Relaxed structures: TaNbCN

One point defect at a time was put into TaNbCN: C vacancy; N vacancy; N interstitial. The perfect cell has 28 atoms. Its lattice was held, and the atoms relaxed.

A neutral C vacancy in TaNbCN (R3m), 28-atom cell, relaxed in PBEsol (VASP):
{"group": "R3", "cell": {"a": 8.274, "c": 15.356}, "sites": [["C", "9b", 0.0478, 0.2378, 0.3079], ["C", "9b", 0.1433, 0.7143, 0.6421], ["N", "3a", 0, 0, 0.145], ["N", "9b", 0.0473, 0.2394, 0.8126], ["N", "9b", 0.1402, 0.7139, 0.1432], ["Nb", "3a", 0, 0, 0.3883], ["Nb", "9b", 0.0465, 0.2406, 0.0539], ["Nb", "9b", 0.1477, 0.7142, 0.3883], ["Ta", "3a", 0, 0, 0.8965], ["Ta", "9b", 0.0472, 0.2315, 0.564], ["Ta", "9b", 0.1401, 0.7132, 0.8977]]}

A neutral N interstitial in TaNbCN (R3m), 28-atom cell, relaxed in PBEsol (VASP):
{"group": "R3", "cell": {"a": 8.274, "c": 15.356}, "sites": [["C", "3a", 0, 0, 0.7926], ["C", "9b", 0.0451, 0.2355, 0.4629], ["C", "9b", 0.1416, 0.7129, 0.7897], ["N", "3a", 0, 0, 0.2951], ["N", "3a", 0, 0, 0.7004], ["N", "9b", 0.051, 0.2405, 0.9615], ["N", "9b", 0.1245, 0.7265, 0.2894], ["Nb", "3a", 0, 0, 0.5434], ["Nb", "9b", 0.0461, 0.2325, 0.2027], ["Nb", "9b", 0.141, 0.7075, 0.5392], ["Ta", "3a", 0, 0, 0.0455], ["Ta", "9b", 0.0477, 0.2606, 0.7122], ["Ta", "9b", 0.1411, 0.7064, 0.0496]]}
